Computed properties of PdTeO3 (C2/m)

PdTeO3 was modelled from PdSeO3 (C2/m) by replacing Se by Te.

Method
Structure relaxed by rVV10 in our DFT code. Also run on that structure: the hybrid HSE06 (VASP). Relaxed separately: r2SCAN+rVV10 (our DFT code).

Computing times, on virtual CPUs of a shared AMD EPYC server
Method | k-points | One run
rVV10 (our DFT code) | 6×6×5 | 46 s on 1 CPU
r2SCAN+rVV10 (our DFT code) | 6×6×5 | 30 s on 1 CPU
DD-RSH-CAM (VASP) | 3×3×3 | not given
HSE06 (VASP) | 3×3×3 | not given
PBEsol+DMFT (w2dynamics) | 8×8×8 | not given
One run is the wall time to compute the 10-atom cell from scratch, at fixed geometry with those k-points, plus any analysis of its bands, orbitals and charges, which differs between methods. One run of DD-RSH-CAM (VASP) leaves out the run for its permittivity. DMFT's k-points and times are for primitive cells, which can have fewer atoms, and one run covers its bands and all the iterations of its loop.

The cell's proportions changed by 41% as it relaxed. Spin-orbit coupling is left out of the properties listed below, though the crystal holds Te. The geometry comes from the rVV10 functional, which tends to make lattice constants too large, by up to about 3%.

Properties
Property | Method and value
Band gap (eV) | rVV10 gives 0.85, HSE06 gives 2.46, r2SCAN+rVV10 gives 1.30
Formation energy (eV/atom) | rVV10 gives −0.845, r2SCAN+rVV10 gives −0.843
Volume per atom (Å³) | rVV10 gives 14.49, r2SCAN+rVV10 gives 13.40
Bulk modulus (GPa) | rVV10 gives 48, r2SCAN+rVV10 gives 58
Harmonic-mean electron mass (m_e) | rVV10 gives 0.720
Shear modulus (GPa) | rVV10 gives 32, r2SCAN+rVV10 gives 40

In rVV10 the gap is indirect; the valence edge is mainly Pd d and O p. Dynamical mean-field theory (PBEsol+DMFT in w2dynamics; U = 5.2 eV and J = 0.7 eV on Pd d; a static U of 8 eV on O p and 2 eV on Te p) describes the paramagnet at 600 K. Such results depend on U and J, and a gap is typically 0.6 eV off. The paramagnet is an insulator, whose states are 68% Pd d just below the gap and 57% just above. It has a gap of about 1.4 eV and no large unscreened d moment.

Stability
At 0 K, rVV10 finds no imaginary vibration at the zone centre.

Structure
{"space_group": "C2/m (No. 12)", "abc_angstrom": [8.533, 7.144, 6.157], "angles": [90, 129.44, 90], "sites": [["O", "4i", 0.2924, 0, 0.2015], ["O", "8j", 0.0506, 0.2057, 0.3079], ["Te", "4i", 0.2442, 0, 0.484], ["Pd", "4e", 0.25, 0.25, 0]]}

Te has 5 O at 1.95 to 2.51 Å; Pd has 4 O at 2.02 to 2.07 Å.